Trigonal MoTiTe4 from first principles

This crystal was modelled from HfTiTe4 (P-3m1; itself made from HfTe2 by substitution) by replacing Hf by Mo.

The geometry is from rev-vdW-DF2 (Quantum ESPRESSO, 60 Ry cutoff) under symmetry constraints.

Computing times, on virtual CPUs of a shared server
Method | k-points | One run
rev-vdW-DF2 (Quantum ESPRESSO) | 10×10×3 | 3.7 min on 8 CPUs
r2SCAN (VASP) | 10×10×3 | not given
One run is the wall time to compute the 6-atom cell from scratch, at fixed geometry with those k-points, plus any analysis of its bands, orbitals and charges, which differs between methods.

A machine-learned potential finds that this structure, once disturbed, distorts and gains at least 80 meV per atom. The density of states is a broadened average over interpolated bands, and can be 20% or more from the value at the Fermi level itself.

Method | Formation energy (eV/atom) | Volume per atom (Å³) | Density of states at E_F (states/eV per atom)
rev-vdW-DF2 | −0.372 | 25.97 | 0.49

It has no band gap in rev-vdW-DF2, and the states at the Fermi level are mainly Mo d, Ti d and Te p.

The crystal is trigonal (P-3m1). Its primitive cell in POSCAR format:
MoTiTe4
1.0
1.8282 -3.1666 0
1.8282 3.1666 0
0 0 13.4589
Ti Te Mo
1 4 1
Direct
0 0 0.5
0.6667 0.3333 0.1325
0.3333 0.6667 0.3686
0.6667 0.3333 0.6314
0.3333 0.6667 0.8675
0 0 0